Crystal record: Ti5In2Bi (I4/mmm)

The starting structure is a calculated one from the Alexandria database (agm005961808).

r2SCAN: meta-GGA DFT (our DFT code), gave the structure
HSE06: hybrid DFT (our DFT code), at the r2SCAN geometry
PBEsol: plane-wave DFT (our DFT code), relaxed for itself
PET-OMat-S: machine-learned potential, relaxed for itself

Computing times, on virtual CPUs of a shared AMD EPYC server
Method | k-points | One run
r2SCAN (our DFT code) | 8×8×8 | 62 s on 1 CPU
r2SCAN (VASP) | 8×8×8 | not given
PBEsol (our DFT code) | 8×8×8 | 41 s on 1 CPU
r2SCAN+rVV10 (our DFT code) | 8×8×8 | 45 s on 1 CPU
HSE06 (our DFT code) | 8×8×8 | 48 s on 12 CPUs
HISS (our DFT code) | 8×8×8 | 90 s on 12 CPUs
PET-OMat-S | n/a | under 1 s on 1 CPU
PBEsol+DMFT (w2dynamics) | 8×8×8 | not given
One run is the wall time to compute the 8-atom cell from scratch, at fixed geometry with those k-points, plus any analysis of its bands, orbitals and charges, which differs between methods. DMFT's k-points and times are for primitive cells, which can have fewer atoms, and one run covers its bands and all the iterations of its loop.

HSE06 tends to make a metal's bands too wide and its moments too large, so a GGA is often nearer to measurement. The density of states is a broadened average over interpolated bands, and can be 20% or more from the value at the Fermi level itself.

Property | r2SCAN | HSE06 | PBEsol | PET-OMat-S
Formation energy (eV/atom) | −0.213 | n/a | −0.201 | −0.131
Volume per atom (Å³) | 18.76 | n/a | 18.26 | 19.07
Bulk modulus (GPa) | n/a | n/a | 114 | 99
Density of states at E_F (states/eV per atom) | 0.79 | 0.60 | 0.90 | n/a
Shear modulus (GPa) | n/a | n/a | 58 | 41
Debye temperature from elasticity (K) | n/a | n/a | 347 | 295
Highest phonon at Γ (cm⁻¹) | n/a | n/a | 245 | 233

It has no band gap in r2SCAN, and the states at the Fermi level are mainly Ti d. It has none in HSE06 or HISS either. Dynamical mean-field theory (PBEsol+DMFT in w2dynamics; U = 3.7 eV and J = 0.57 eV on Ti d) describes the paramagnet at 600 K. Such results depend on U and J. The paramagnet is a Fermi liquid. It has a mass enhancement of 1.3 and no large unscreened d moment.

At 0 K, PBEsol finds no imaginary vibration at the zone centre.

Tetragonal, I4/mmm (No. 139), with a = 4.209 Å, c = 16.943 Å
Ti 2a (0, 0, 0), 8g (0, 1/2, 0.1229)
In 4e (0, 0, 0.2487)
Bi 2b (0, 0, 1/2)